Crystal record: ScNbO4 (I-4m2)

The starting structure is that of TiO2 (I4_1/amd), with Ti replaced by equal parts of Sc and Nb in one ordered arrangement.

Method
We optimised the atoms and lattice with plane-wave PBEsol in our DFT code, keeping the symmetry. We then ran the hybrid PBEsol0 (our DFT code) and r2SCAN+rVV10 (VASP) on the result. For comparison we relaxed it with the machine-learned potential MACE-MPA-0.

Computing times, on virtual CPUs of a shared Intel Xeon (Granite Rapids) server
Method | k-points | One run
PBEsol (our DFT code) | 8×8×8 | 31 s on 1 CPU
r2SCAN+rVV10 (VASP) | 8×8×8 | not given
PBEsol0 (our DFT code) | 4×4×4 | 89 s on 1 CPU
MACE-MPA-0 | n/a | under 1 s on 1 CPU
One run is the wall time to compute the 6-atom cell from scratch, at fixed geometry with those k-points, plus any analysis of its bands, orbitals and charges, which differs between methods.

In PBEsol, the valence edge lies off the points of symmetry and was only roughly located, which at times puts the hole mass 10% or more off.

Structure
{"space_group": "I-4m2 (No. 119)", "abc_angstrom": [3.925, 3.925, 10.139], "angles": [90, 90, 90], "sites": [["O", "4f", 0, 0.5, 0.0562], ["O", "4e", 0, 0, 0.2181], ["Sc", "2a", 0, 0, 0], ["Nb", "2c", 0, 0.5, 0.25]]}

Sc has 6 O at 2.04 to 2.21 Å; Nb has 6 O at 1.97 to 1.99 Å.

Properties
Property | Method and value
Band gap (eV) | PBEsol gives 2.09, PBEsol0 gives 4.20, r2SCAN+rVV10 gives 2.52
Formation energy (eV/atom) | PBEsol gives −3.126, MACE-MPA-0 gives −3.159
Volume per atom (Å³) | PBEsol gives 13.01, MACE-MPA-0 gives 13.69
Harmonic-mean hole mass (m_e) | PBEsol gives 1.85, r2SCAN+rVV10 gives 1.76
Highest TO phonon at Γ (cm⁻¹) | PBEsol gives 654, MACE-MPA-0 gives 586

In PBEsol the gap is indirect; the valence edge is mainly O p; the conduction edge is mainly Nb d.

Stability
At 0 K, PBEsol finds it unstable, with imaginary vibration at the zone centre (down to 43i cm⁻¹).